Crystal record: Sc3In2N5 (R-3m)

The starting structure is that of ScN (Fm-3m), with 2/5 of the Sc replaced by In in one ordered arrangement.

Method
We optimised the atoms and lattice with plane-wave LDA, keeping the symmetry. We then ran the hybrid HSEsol on the result. For comparison we relaxed it with the machine-learned potential SevenNet-0 and r2SCAN.

Computing times, on virtual CPUs of a shared Intel Xeon (Granite Rapids) server
Method | k-points | One run
LDA | 9×9×9 | 78 s on 1 CPU
r2SCAN | 9×9×9 | 64 s on 1 CPU
HSEsol | 5×5×5 | 2.5 min on 2 CPUs
SevenNet-0 | n/a | under 1 s on 1 CPU
One run is the wall time to compute the 10-atom cell from scratch, at fixed geometry with those k-points, plus any analysis of its bands, orbitals and charges, which differs between methods.

The HSEsol k-mesh misses a band edge, which was reached by a step of 0.20 eV along the LDA bands.

Structure
Trigonal, R-3m (No. 166, hexagonal axes), with a = 3.204 Å, c = 38.486 Å
N 6c (0, 0, 0.3979), 6c (0, 0, 0.1984), 3a (0, 0, 0)
Sc 6c (0, 0, 0.3003), 3b (0, 0, 1/2)
In 6c (0, 0, 0.0998)

Sc has 6 N at 2.21 to 2.24 Å; In has 6 N at 2.29 Å.

Stability
At 0 K, LDA finds no imaginary vibration at the zone centre.

Properties
Band gap (eV): LDA gives 1.10, HSEsol gives 2.28, r2SCAN gives 1.57
Formation energy (eV/atom): LDA gives −1.336, SevenNet-0 gives −1.063, r2SCAN gives −1.261
Volume per atom (Å³): LDA gives 11.40, SevenNet-0 gives 11.98, r2SCAN gives 11.87
Mean static permittivity: LDA gives 42.6
Bulk modulus (GPa): LDA gives 214, SevenNet-0 gives 172
Harmonic-mean electron mass (m_e): LDA gives 0.600, r2SCAN gives 0.645
Harmonic-mean hole mass (m_e): LDA gives 0.40, r2SCAN gives 0.42
Mean electronic permittivity: LDA gives 9.28
Shear modulus (GPa): LDA gives 126, SevenNet-0 gives 80
Debye temperature from elasticity (K): LDA gives 655, SevenNet-0 gives 531

In LDA the gap is indirect; the valence edge is mainly N p; the conduction edge is mainly Sc d.